Cd2InAl3O8 (Cm)

The starting structure is that of InGaZnO4 (R3m), with half of the In replaced by Al and Zn replaced by Cd and Ga replaced by Al in one ordered arrangement.

PBEsol: plane-wave DFT (VASP), gave the structure
HSE06@PBE: hybrid DFT (GPAW), at the PBEsol geometry
MACE-MPA-0: machine-learned potential, relaxed for itself
r2SCAN: meta-GGA DFT (VASP), at the PBEsol geometry

Computing times, on virtual CPUs of a shared server
Method | k-points | One run
PBEsol (VASP) | 7×4×7 | not given
r2SCAN (VASP) | 7×4×7 | not given
HSE06@PBE (GPAW) | 4×3×4 | 11 min on 8 CPUs
MACE-MPA-0 | n/a | under 1 s on 1 CPU
One run is the wall time to compute the 14-atom cell from scratch, at fixed geometry with those k-points, plus any analysis of its bands, orbitals and charges, which differs between methods.

The crystal is monoclinic (Cm). Its primitive cell in extended XYZ format, in Å:
14
Lattice="-3.2006 0 0 0 -0.6281 5.5513 1.6003 9.0024 -0.0016" pbc="T T T"
O 0 8.149 0.698
O 0 0.999 1.765
O 0 3.108 0.316
O 0 4.719 2.391
O -1.6 7.836 3.777
O -1.6 0.65 4.906
O -1.6 2.627 3.091
O -1.6 4.418 5.122
Al 0 2.89 2.143
Al 0 0.244 0.013
Al -1.6 2.575 4.971
Cd 0 6.004 0.646
Cd -1.6 5.72 3.434
In -1.6 -0.007 2.801

Cd has 4 O at 2.13 to 2.17 Å; In has 7 O at 2.16 to 2.65 Å.

Property | Method and value
Band gap (eV) | PBEsol gives 1.20, HSE06@PBE gives 2.72, r2SCAN gives 1.70
Formation energy (eV/atom) | PBEsol gives −2.168, MACE-MPA-0 gives −2.228
Volume per atom (Å³) | PBEsol gives 11.42, MACE-MPA-0 gives 11.76
Bulk modulus (GPa) | MACE-MPA-0 gives 158
Harmonic-mean electron mass (m_e) | PBEsol gives 0.266, r2SCAN gives 0.315

In PBEsol the valence edge is mainly O p.

At 0 K, MACE-MPA-0 finds no imaginary vibration in a supercell of 28 atoms.